Relaxed structures: AlGa5N5As

Hydrostatic pressure was applied to AlGa5N5As. The atoms and the lattice relaxed at each pressure.

AlGa5N5As (P3m1), at 3 GPa, relaxed in r2SCAN+rVV10 (VASP):
{"group": "P3m1", "cell": {"a": 3.262, "c": 16.384}, "sites": [["Al", "1c", "2/3", "1/3", 0.6996], ["As", "1a", 0, 0, 0.6199], ["Ga", "1a", 0, 0, 0.1613], ["Ga", "1a", 0, 0, 0.4718], ["Ga", "1a", 0, 0, 0.8511], ["Ga", "1c", "2/3", "1/3", 0.0063], ["Ga", "1c", "2/3", "1/3", 0.3164], ["N", "1a", 0, 0, 0.2803], ["N", "1a", 0, 0, 0.9693], ["N", "1c", "2/3", "1/3", 0.1249], ["N", "1c", "2/3", "1/3", 0.436], ["N", "1c", "2/3", "1/3", 0.8132]]}

AlGa5N5As (P3m1), at 3 GPa, relaxed in rev-vdW-DF2 (VASP):
{"group": "P3m1", "cell": {"a": 3.263, "c": 16.679}, "sites": [["Al", "1c", "2/3", "1/3", 0.703], ["As", "1a", 0, 0, 0.6187], ["Ga", "1a", 0, 0, 0.1612], ["Ga", "1a", 0, 0, 0.4693], ["Ga", "1a", 0, 0, 0.8532], ["Ga", "1c", "2/3", "1/3", 0.0073], ["Ga", "1c", "2/3", "1/3", 0.3151], ["N", "1a", 0, 0, 0.2789], ["N", "1a", 0, 0, 0.97], ["N", "1c", "2/3", "1/3", 0.1245], ["N", "1c", "2/3", "1/3", 0.4338], ["N", "1c", "2/3", "1/3", 0.815]]}

AlGa5N5As (P3m1), at 6 GPa, relaxed in r2SCAN+rVV10 (VASP):
{"group": "P3m1", "cell": {"a": 3.243, "c": 16.297}, "sites": [["Al", "1c", "2/3", "1/3", 0.6995], ["As", "1a", 0, 0, 0.6195], ["Ga", "1a", 0, 0, 0.1614], ["Ga", "1a", 0, 0, 0.4721], ["Ga", "1a", 0, 0, 0.8508], ["Ga", "1c", "2/3", "1/3", 0.0061], ["Ga", "1c", "2/3", "1/3", 0.3166], ["N", "1a", 0, 0, 0.2805], ["N", "1a", 0, 0, 0.9693], ["N", "1c", "2/3", "1/3", 0.1249], ["N", "1c", "2/3", "1/3", 0.4362], ["N", "1c", "2/3", "1/3", 0.8132]]}

AlGa5N5As (P3m1), at 6 GPa, relaxed in rev-vdW-DF2 (VASP):
{"group": "P3m1", "cell": {"a": 3.237, "c": 16.607}, "sites": [["Al", "1c", "2/3", "1/3", 0.7032], ["As", "1a", 0, 0, 0.6178], ["Ga", "1a", 0, 0, 0.1613], ["Ga", "1a", 0, 0, 0.4696], ["Ga", "1a", 0, 0, 0.8533], ["Ga", "1c", "2/3", "1/3", 0.0074], ["Ga", "1c", "2/3", "1/3", 0.3152], ["N", "1a", 0, 0, 0.2788], ["N", "1a", 0, 0, 0.9702], ["N", "1c", "2/3", "1/3", 0.1245], ["N", "1c", "2/3", "1/3", 0.4335], ["N", "1c", "2/3", "1/3", 0.8153]]}

AlGa5N5As (P3m1), at 12 GPa, relaxed in r2SCAN+rVV10 (VASP):
{"group": "P3m1", "cell": {"a": 3.206, "c": 16.167}, "sites": [["Al", "1c", "2/3", "1/3", 0.6998], ["As", "1a", 0, 0, 0.6187], ["Ga", "1a", 0, 0, 0.1614], ["Ga", "1a", 0, 0, 0.4722], ["Ga", "1a", 0, 0, 0.8509], ["Ga", "1c", "2/3", "1/3", 0.0061], ["Ga", "1c", "2/3", "1/3", 0.3167], ["N", "1a", 0, 0, 0.2804], ["N", "1a", 0, 0, 0.9693], ["N", "1c", "2/3", "1/3", 0.1249], ["N", "1c", "2/3", "1/3", 0.4361], ["N", "1c", "2/3", "1/3", 0.8135]]}

AlGa5N5As (P3m1), at 12 GPa, relaxed in rev-vdW-DF2 (VASP):
{"group": "P3m1", "cell": {"a": 3.196, "c": 16.453}, "sites": [["Al", "1c", "2/3", "1/3", 0.7032], ["As", "1a", 0, 0, 0.6168], ["Ga", "1a", 0, 0, 0.1614], ["Ga", "1a", 0, 0, 0.4701], ["Ga", "1a", 0, 0, 0.8532], ["Ga", "1c", "2/3", "1/3", 0.0074], ["Ga", "1c", "2/3", "1/3", 0.3155], ["N", "1a", 0, 0, 0.2788], ["N", "1a", 0, 0, 0.9702], ["N", "1c", "2/3", "1/3", 0.1245], ["N", "1c", "2/3", "1/3", 0.4335], ["N", "1c", "2/3", "1/3", 0.8155]]}
